Computed properties of Hf3ZrTi4Si8 (Pm)

The starting structure is that of TiSi (Pnma), with 3/8 of the Ti replaced by Hf and 1/8 of the Ti replaced by Zr in one ordered arrangement.

Structure relaxed by PBEsol in a DFT program. Relaxed separately: the machine-learned potential PET-OMat-S.

Computing times, on virtual CPUs of a shared Intel Xeon (Granite Rapids) server
Method | k-points | One run
PBEsol | 5×8×3 | 3.6 min on 2 CPUs
r2SCAN+SOC | 5×8×3 | 22 min on 4 CPUs
PET-OMat-S | n/a | under 1 s on 1 CPU
One run is the wall time to compute the 16-atom cell from scratch, at fixed geometry with those k-points, plus any analysis of its bands, orbitals and charges, which differs between methods.

The density of states is a broadened average over interpolated bands, and can be 20% or more from the value at the Fermi level itself. A review of the runs doubts the density of states, as the average over energy may be far from the value at the Fermi level itself, and can even change the other way.

The crystal is monoclinic (Pm). Its primitive cell in fractional coordinates:
a, b, c = 6.689, 3.692, 10.18 Å; α, β, γ = 90°, 90.04°, 90°
Si 0.4637 0 0.5813
Si 0.54 0.5 0.9213
Si 0.0401 0.5 0.8292
Si 0.9495 0 0.6885
Si 0.4497 0 0.0623
Si 0.5442 0.5 0.4353
Si 0.0468 0.5 0.3138
Si 0.9652 0 0.1682
Ti 0.3172 0 0.8152
Ti 0.6782 0.5 0.6893
Ti 0.8167 0 0.935
Ti 0.1798 0.5 0.0611
Zr 0.8292 0 0.4373
Hf 0.175 0.5 0.5677
Hf 0.3294 0 0.3121
Hf 0.6753 0.5 0.1824

Method | Formation energy (eV/atom) | Volume per atom (Å³) | Bulk modulus (GPa) | Density of states within 0.4 eV of E_F (states/eV per atom)
PBEsol | −0.875 | 15.71 | n/a | 0.36
PET-OMat-S | −0.793 | 16.18 | 146 | n/a

It has no band gap in PBEsol, and the states at the Fermi level are mainly Ti d and Hf d.

At 0 K, PET-OMat-S finds no imaginary vibration in a supercell of 64 atoms.